Crystal record: Ti2TaMoC3 (Cm)

This crystal was modelled from Ti2WMoC3 (Cm) by replacing W by Ta.

How was it computed?
r2SCAN: meta-GGA DFT (VASP), gave the structure
PBEsol: plane-wave DFT (GPAW), relaxed for itself
RPA@r2SCAN: random-phase approximation (VASP), at the r2SCAN geometry
MACE-MPA-0: machine-learned potential, relaxed for itself

Computing times, on virtual CPUs of a shared Intel Xeon server
Method | k-points | One run
r2SCAN (VASP) | 14×14×8 | not given
r2SCAN (GPAW) | 14×14×8 | 15 min on 8 CPUs
PBEsol (GPAW) | 14×14×8 | 4.9 min on 8 CPUs
OFR2 (VASP) | 14×14×8 | not given
RPA@r2SCAN (VASP) | n/a | not given
MACE-MPA-0 | n/a | 1 s on 1 CPU
PBEsol+DMFT (w2dynamics) | 12×12×6 | not given
One run is the wall time to compute the 7-atom cell from scratch, at fixed geometry with those k-points, plus any analysis of its bands, orbitals and charges, which differs between methods. The RPA's time for a cell covers about twenty starts of its program, on the primitive cell and several k-meshes, which count as one run. DMFT's k-points and times are for primitive cells, which can have fewer atoms, and one run covers its bands and all the iterations of its loop.

The formation energy's elemental references include diamond-cubic C. The RPA's numerical error is about 5 meV per atom in a crystal with a clear gap and 15 in one without, or at times three times that, so it doesn't resolve smaller differences. The density of states is a broadened average over interpolated bands, and can be 20% or more from the value at the Fermi level itself.

What does the calculation predict?
Formation energy (eV/atom): r2SCAN gives −0.775, PBEsol gives −0.711, RPA@r2SCAN gives −0.693, MACE-MPA-0 gives −0.681
Volume per atom (Å³): r2SCAN gives 11.66, PBEsol gives 11.40, MACE-MPA-0 gives 11.71
Bulk modulus (GPa): MACE-MPA-0 gives 224
Density of states at E_F (states/eV per atom): r2SCAN gives 0.41, PBEsol gives 0.41

It has no band gap in r2SCAN, and the states at the Fermi level are mainly Mo d, Ti d and Ta d. Dynamical mean-field theory (PBEsol+DMFT in w2dynamics; U = 3.2 eV and J = 0.53 eV on Mo d; U = 3.7 eV and J = 0.57 eV on Ti d) describes the paramagnet at 600 K. Such results depend on U and J. The paramagnet is a Fermi liquid. It has a mass enhancement of 1.1 and no large unscreened d moment.

What is known of its stability?
At 0 K, MACE-MPA-0 finds no imaginary vibration in a supercell of 56 atoms.

Where are the atoms?
The crystal is monoclinic (Cm). Its primitive cell in extended XYZ format, in Å:
7
Lattice="5.0483 -1.5438 0.0196 5.0483 1.5438 0.0196 -1.0003 0 5.2312" pbc="T T T"
C 5.45 0 4.621
C 3.65 0 0.655
C 0.889 0 1.953
Ti 0.006 0 0.029
Ti 7.326 0 1.287
Mo 1.689 0 3.995
Ta 4.606 0 2.594